Relaxed structures: Mn3Co2

Films of Mn3Co2 were cut with (001), (100) or (110) faces. Each has the bulk's composition, and bare surfaces. Indices refer to the conventional cell of the ordered crystal (C2/m). On the cubic axes of the simpler crystal in which Mn and Co aren't told apart, (001) is of the type {210}, (100) is of the type {310} and (110) is of the type {531}. The in-plane lattice was held at the bulk's, and all atoms relaxed.

Mn3Co2 (C2/m), relaxed in PBEsol (VASP):
{"group": "C2/m", "cell": {"a": 7.608, "b": 3.454, "c": 5.394, "beta": 134.57}, "sites": [["Co", "4i", 0.2016, 0, 0.6004], ["Mn", "2a", 0, 0, 0], ["Mn", "4i", 0.1013, 0.5, 0.7995]]}

The (001) surface of Mn3Co2 (C2/m), 11.6 Å film, spin-polarized, relaxed in PBEsol (VASP) (doubtful):
15
Lattice="4.1777 -0.0014 0 -1.4263 3.1452 0 0 0 23.7887" pbc="T T F"
Co 2.135 2.864 6.513
Mn 1.411 0.64 7.164
Mn 3.459 1.569 8.023
Mn 1.377 2.52 8.75
Co 0.691 0.313 9.577
Co 2.788 1.264 10.331
Mn 0.685 2.207 11.076
Mn 0.033 0.015 11.894
Mn 2.132 0.967 12.712
Co 0.029 1.909 13.458
Co 2.126 2.86 14.212
Mn 1.44 0.653 15.038
Mn -0.642 1.605 15.765
Mn 1.406 2.534 16.625
Co 0.682 0.309 17.276

The (100) surface of Mn3Co2 (C2/m), 8.2 Å film, relaxed in PBEsol (VASP) (doubtful):
15
Lattice="3.4535 0 0 0 5.3934 0 0 0 20.6329" pbc="T T F"
Co 1.727 0.446 6.614
Mn 0 4.367 7.171
Mn 1.727 2.677 7.574
Mn 0 1.087 8.175
Co 1.727 4.887 8.709
Co 0 3.27 9.204
Mn 1.727 1.682 9.729
Mn 0 0.051 10.316
Mn 1.727 3.813 10.904
Co 0 2.225 11.429
Co 1.727 0.608 11.924
Mn 0 4.408 12.458
Mn 1.727 2.817 13.059
Mn 0 1.128 13.462
Co 1.727 5.049 14.019

The (110) surface of Mn3Co2 (C2/m), 8.8 Å film, relaxed in PBEsol (VASP) (doubtful):
15
Lattice="4.1777 -0.001 0 -0.73 4.1486 0 0 0 21.1728" pbc="T T F"
Mn 2.846 2.646 6.727
Co -0.026 0.709 7.152
Mn 0.694 2.912 7.67
Co 2.112 1.05 8.247
Mn 2.799 3.302 8.857
Mn 0.039 1.422 9.387
Co 0.731 3.669 9.987
Mn 2.121 1.776 10.586
Co 2.781 4.032 11.186
Mn 0.025 2.132 11.786
Mn 1.443 0.25 12.316
Co 2.13 2.503 12.926
Mn 3.548 0.641 13.503
Co 0.09 2.844 14.021
Mn 1.396 0.907 14.446
